Relaxed structures: CdTe

In CdTe, every Te atom was replaced by S or Se. Each began in the structure of CdTe, and the atoms and the lattice relaxed within its symmetry.

CdTe (F-43m), relaxed in PBE+D3(BJ)+SOC (VASP):
{"group": "F-43m", "cell": {"a": 6.526}, "sites": [["Cd", "4a", 0, 0, 0], ["Te", "4c", 0.25, 0.25, 0.25]]}

CdS (F-43m), relaxed in MS2 (GPAW):
{"group": "F-43m", "cell": {"a": 5.872}, "sites": [["Cd", "4a", 0, 0, 0], ["S", "4c", 0.25, 0.25, 0.25]]}

CdS (F-43m), relaxed in WC (SIESTA):
{"group": "F-43m", "cell": {"a": 5.806}, "sites": [["Cd", "4a", 0, 0, 0], ["S", "4c", 0.25, 0.25, 0.25]]}

CdSe (F-43m), relaxed in PBE+D3(BJ)+SOC (VASP):
{"group": "F-43m", "cell": {"a": 6.123}, "sites": [["Cd", "4a", 0, 0, 0], ["Se", "4c", 0.25, 0.25, 0.25]]}

CdSe (F-43m), relaxed in MS2 (GPAW):
{"group": "F-43m", "cell": {"a": 6.112}, "sites": [["Cd", "4a", 0, 0, 0], ["Se", "4c", 0.25, 0.25, 0.25]]}
